Crystal record: InGe2NbO8 (I-4m2)

InGe2NbO8 was modelled from InSi2VO8 (I-4m2; itself made from HfSiO4 by substitution) by replacing V by Nb, then replacing Si by Ge.

The geometry is from PBEsol (Quantum ESPRESSO, 80 Ry cutoff) under symmetry constraints. Single-point runs followed with the hybrid HSE06@PBE (GPAW). Values from the machine-learned potential SevenNet-l3i5+D3(BJ) follow a separate relaxation.

Computing times, on virtual CPUs of a shared server
Method | k-points | One run
PBEsol (Quantum ESPRESSO) | 6×6×6 | 3.6 min on 4 CPUs
mBJ (VASP) | 6×6×6 | not given
HSE06@PBE (GPAW) | 3×3×3 | not given
SevenNet-l3i5+D3(BJ) | n/a | under 1 s on 1 CPU
One run is the wall time to compute the 12-atom cell from scratch, at fixed geometry with those k-points, plus any analysis of its bands, orbitals and charges, which differs between methods.

The HSE06@PBE k-mesh misses a band edge, which was reached by a step of 0.18 eV along the PBEsol bands.

The crystal is tetragonal (I-4m2). Its primitive cell in POSCAR format:
InGe2NbO8
1.0
3.3065 3.3065 -3.1333
-3.3065 -3.3065 -3.1333
-3.3065 3.3065 3.1333
O Ge Nb In
8 2 1 1
Direct
0.4862 0.685 0.8012
0.9554 0.275 0.3196
0.9554 0.6358 0.6804
0.8837 0.685 0.1988
0.315 0.5138 0.1988
0.725 0.0446 0.6804
0.3642 0.0446 0.3196
0.315 0.1163 0.8012
0.75 0.25 0.5
0.5 0.5 0
0.25 0.75 0.5
0 0 0

Method | Band gap (eV) | Formation energy (eV/atom) | Volume per atom (Å³) | Bulk modulus (GPa)
PBEsol | 3.16 | −1.923 | 11.42 | n/a
HSE06@PBE | 5.21 | n/a | n/a | n/a
SevenNet-l3i5+D3(BJ) | n/a | −1.855 | 11.73 | 191

In PBEsol the gap is indirect; the valence edge is mainly O p; the conduction edge is mainly Nb d.

At 0 K, SevenNet-l3i5+D3(BJ) finds no imaginary vibration at the zone centre.